Relaxed structures: V2Mo2Al3

Films of V2Mo2Al3 with (0001) faces were cut to different thicknesses. Each has the bulk's composition, and bare surfaces. Indices refer to the conventional cell of the ordered crystal (R-3m). The in-plane lattice was held at the bulk's, and all atoms relaxed.

V2Mo2Al3 (R-3m), relaxed in r2SCAN-L (VASP):
{"group": "R-3m", "cell": {"a": 4.344, "c": 18.599}, "sites": [["Al", "3a", 0, 0, 0], ["Al", "6c", 0, 0, 0.1449], ["Mo", "6c", 0, 0, 0.4241], ["V", "6c", 0, 0, 0.2862]]}

The (0001) surface of V2Mo2Al3 (R-3m), 6.1 Å film, relaxed in r2SCAN (our DFT code):
7
Lattice="4.3403 0 0 -2.1702 3.7588 0 0 0 18.3375" pbc="T T F"
Al 2.17 1.253 6.623
Mo 0 2.506 7.585
V 0 0 8.25
Al 2.17 1.253 9.169
V 0 2.506 10.087
Mo 0 0 10.753
Al 2.17 1.253 11.714

The (0001) surface of V2Mo2Al3 (R-3m), 6.1 Å film, relaxed in PBEsol (our DFT code):
7
Lattice="4.3326 0 0 -2.1663 3.7521 0 0 0 18.3375" pbc="T T F"
Al 2.166 1.251 6.616
Mo 0 2.501 7.604
V 0 0 8.254
Al 2.166 1.251 9.169
V 0 2.501 10.084
Mo 0 0 10.733
Al 2.166 1.251 11.722

The (0001) surface of V2Mo2Al3 (R-3m), 12.3 Å film, relaxed in r2SCAN (our DFT code):
14
Lattice="4.3403 0 0 -2.1702 3.7588 0 0 0 24.4702" pbc="T T F"
Al 2.17 1.253 6.598
Mo 0 2.506 7.564
V 0 0 8.072
Al 2.17 1.253 9.197
V 0 2.506 10.003
Mo 0 0 10.865
Al 2.17 1.253 11.839
Al 0 2.506 12.631
Mo 0 0 13.605
V 2.17 1.253 14.467
Al 0 2.506 15.273
V 0 0 16.398
Mo 2.17 1.253 16.906
Al 0 2.506 17.872

The (0001) surface of V2Mo2Al3 (R-3m), 12.3 Å film, relaxed in PBEsol (our DFT code):
14
Lattice="4.3326 0 0 -2.1663 3.7521 0 0 0 24.4702" pbc="T T F"
Al 2.166 1.251 6.616
Mo 0 2.501 7.607
V 0 0 8.099
Al 2.166 1.251 9.216
V 0 2.501 10.02
Mo 0 0 10.878
Al 2.166 1.251 11.84
Al 0 2.501 12.631
Mo 0 0 13.592
V 2.166 1.251 14.451
Al 0 2.501 15.254
V 0 0 16.371
Mo 2.166 1.251 16.863
Al 0 2.501 17.854

The (0001) surface of V2Mo2Al3 (R-3m), 18.4 Å film, relaxed in r2SCAN (our DFT code):
21
Lattice="4.3403 0 0 -2.1702 3.7588 0 0 0 30.6029" pbc="T T F"
Al 2.17 1.253 6.556
Mo 0 2.506 7.511
V 0 0 8.065
Al 2.17 1.253 9.153
V 0 2.506 9.967
Mo 0 0 10.792
Al 2.17 1.253 11.799
Al 0 2.506 12.603
Mo 0 0 13.598
V 2.17 1.253 14.421
Al 0 2.506 15.301
V 0 0 16.182
Mo 2.17 1.253 17.004
Al 0 2.506 18
Al 0 0 18.804
Mo 2.17 1.253 19.811
V 0 2.506 20.636
Al 0 0 21.45
V 2.17 1.253 22.538
Mo 0 2.506 23.092
Al 0 0 24.047

The (0001) surface of V2Mo2Al3 (R-3m), 18.4 Å film, relaxed in PBEsol (our DFT code):
21
Lattice="4.3326 0 0 -2.1663 3.7521 0 0 0 30.6029" pbc="T T F"
Al 2.166 1.251 6.608
Mo 0 2.501 7.592
V 0 0 8.129
Al 2.166 1.251 9.206
V 0 2.501 10.013
Mo 0 0 10.845
Al 2.166 1.251 11.834
Al 0 2.501 12.628
Mo 0 0 13.615
V 2.166 1.251 14.45
Al 0 2.501 15.301
V 0 0 16.153
Mo 2.166 1.251 16.988
Al 0 2.501 17.975
Al 0 0 18.769
Mo 2.166 1.251 19.758
V 0 2.501 20.59
Al 0 0 21.397
V 2.166 1.251 22.474
Mo 0 2.501 23.011
Al 0 0 23.995
